Relaxed structures: Hf2ZrTiO8

Biaxial strain was applied to Hf2ZrTiO8 in the (010) plane. Positive strain is tensile. Indices refer to the conventional cell of the ordered crystal (Pm). The atoms and the rest of the lattice relaxed, so that the only stress is the imposed one.

Hf2ZrTiO8 (Pm), +1.5% biaxial strain in the (010) plane, relaxed in PBEsol (VASP):
{"group": "Pm", "cell": {"a": 5.403, "b": 3.358, "c": 7.685, "beta": 104.54}, "sites": [["Hf", "1a", 0.9814, 0, 0.0456], ["Hf", "1b", 0.5143, 0.5, 0.7074], ["O", "1a", 0.3221, 0, 0.7465], ["O", "1a", 0.3581, 0, 0.2337], ["O", "1a", 0.8072, 0, 0.7624], ["O", "1a", 0.8233, 0, 0.2581], ["O", "1b", 0.1719, 0.5, 0.504], ["O", "1b", 0.177, 0.5, 0.0166], ["O", "1b", 0.6743, 0.5, 0.4851], ["O", "1b", 0.6782, 0.5, 0.999], ["Ti", "1b", 0.5222, 0.5, 0.2026], ["Zr", "1a", 0.9699, 0, 0.5391]]}

Hf2ZrTiO8 (Pm), +3% biaxial strain in the (010) plane, relaxed in PBEsol (VASP):
{"group": "Pm", "cell": {"a": 5.483, "b": 3.327, "c": 7.798, "beta": 104.54}, "sites": [["Hf", "1a", 0.9775, 0, 0.0457], ["Hf", "1b", 0.5151, 0.5, 0.7061], ["O", "1a", 0.3231, 0, 0.7448], ["O", "1a", 0.3619, 0, 0.2316], ["O", "1a", 0.8079, 0, 0.7632], ["O", "1a", 0.8266, 0, 0.2593], ["O", "1b", 0.172, 0.5, 0.5052], ["O", "1b", 0.1727, 0.5, 0.0181], ["O", "1b", 0.6746, 0.5, 0.9984], ["O", "1b", 0.6752, 0.5, 0.4859], ["Ti", "1b", 0.524, 0.5, 0.2018], ["Zr", "1a", 0.9694, 0, 0.5398]]}

Hf2ZrTiO8 (Pm), +4.5% biaxial strain in the (010) plane, relaxed in PBEsol (VASP):
{"group": "Pm", "cell": {"a": 5.563, "b": 3.298, "c": 7.912, "beta": 104.54}, "sites": [["Hf", "1a", 0.9724, 0, 0.045], ["Hf", "1b", 0.5158, 0.5, 0.7048], ["O", "1a", 0.3242, 0, 0.7432], ["O", "1a", 0.3677, 0, 0.2301], ["O", "1a", 0.8073, 0, 0.7636], ["O", "1a", 0.8301, 0, 0.2603], ["O", "1b", 0.167, 0.5, 0.0198], ["O", "1b", 0.1717, 0.5, 0.5064], ["O", "1b", 0.6709, 0.5, 0.998], ["O", "1b", 0.6769, 0.5, 0.4872], ["Ti", "1b", 0.5271, 0.5, 0.2014], ["Zr", "1a", 0.9688, 0, 0.5402]]}

Hf2ZrTiO8 (Pm), +4.5% biaxial strain in the (010) plane, other dimensions held, relaxed in PBEsol (VASP):
{"group": "Pm", "cell": {"a": 5.563, "b": 3.393, "c": 7.912, "beta": 104.54}, "sites": [["Hf", "1a", 0.9754, 0, 0.0461], ["Hf", "1b", 0.5151, 0.5, 0.7042], ["O", "1a", 0.3297, 0, 0.7389], ["O", "1a", 0.3701, 0, 0.2229], ["O", "1a", 0.8103, 0, 0.7644], ["O", "1a", 0.8358, 0, 0.2613], ["O", "1b", 0.1633, 0.5, 0.0247], ["O", "1b", 0.1659, 0.5, 0.5123], ["O", "1b", 0.6686, 0.5, 0.999], ["O", "1b", 0.6728, 0.5, 0.4866], ["Ti", "1b", 0.5242, 0.5, 0.1991], ["Zr", "1a", 0.9688, 0, 0.5405]]}
